Relaxed structures: GaPO4

In GaPO4, a fraction x of the Ga atoms was replaced by Al. Every composition used one cell of 12 atoms with 2 of these sites, and the atoms and the lattice relaxed.

AlGaP2O8 (C2), relaxed in PBEsol:
{"group": "C2", "cell": {"a": 7.106, "b": 7.089, "c": 6.995, "beta": 90.58}, "sites": [["Al", "2a", 0, 0.192, 0], ["Ga", "2b", 0, 0.8044, 0.5], ["O", "4c", 0.0592, 0.6681, 0.288], ["O", "4c", 0.0735, 0.3269, 0.1954], ["O", "4c", 0.1797, 0.0466, 0.9179], ["O", "4c", 0.1962, 0.9603, 0.5639], ["P", "4c", 0.1916, 0.5, 0.2505]]}

AlPO4 (C2221), relaxed in PBEsol:
{"group": "C222_1", "cell": {"a": 7.17, "b": 7.183, "c": 7.091}, "sites": [["Al", "4a", 0.2021, 0, 0.5], ["O", "8c", 0.0587, 0.1789, 0.5814], ["O", "8c", 0.1635, 0.4233, 0.8105], ["P", "4b", 0, 0.2993, 0.75]]}
